Relaxed structures: Cd2Zn3O5

In Cd2Zn3O5, every Zn atom was replaced by Mg, Co or Cu. Each began in the structure of Cd2Zn3O5, and the atoms and the lattice relaxed within its symmetry.

Cd2Zn3O5 (I-4m2), relaxed in PBEsol (VASP):
{"group": "I-4m2", "cell": {"a": 3.342, "c": 24.1}, "sites": [["Cd", "4e", 0, 0, 0.3082], ["O", "2d", 0, 0.5, 0.75], ["O", "4f", 0, 0.5, 0.1331], ["O", "4f", 0, 0.5, 0.5444], ["Zn", "2b", 0, 0, 0.5], ["Zn", "4e", 0, 0, 0.0889]]}

Cd2Zn3O5 (I-4m2), relaxed in PBE (CP2K):
{"group": "I-4m2", "cell": {"a": 3.4, "c": 24.426}, "sites": [["Cd", "4e", 0, 0, 0.1919], ["O", "2c", 0, 0.5, 0.25], ["O", "4f", 0, 0.5, 0.0445], ["O", "4f", 0, 0.5, 0.6334], ["Zn", "2a", 0, 0, 0], ["Zn", "4e", 0, 0, 0.411]]}

Cd2Mg3O5 (I-4m2), relaxed in PBEsol (VASP) (doubtful):
{"group": "I-4m2", "cell": {"a": 3.369, "c": 23.852}, "sites": [["Cd", "4e", 0, 0, 0.3084], ["Mg", "2b", 0, 0, 0.5], ["Mg", "4e", 0, 0, 0.0892], ["O", "2d", 0, 0.5, 0.75], ["O", "4f", 0, 0.5, 0.1329], ["O", "4f", 0, 0.5, 0.5445]]}

Cd2Mg3O5 (I-4m2), relaxed in PBE (CP2K):
{"group": "I-4m2", "cell": {"a": 3.432, "c": 24.178}, "sites": [["Cd", "4e", 0, 0, 0.3082], ["Mg", "2b", 0, 0, 0.5], ["Mg", "4e", 0, 0, 0.0891], ["O", "2d", 0, 0.5, 0.75], ["O", "4f", 0, 0.5, 0.1334], ["O", "4f", 0, 0.5, 0.5444]]}
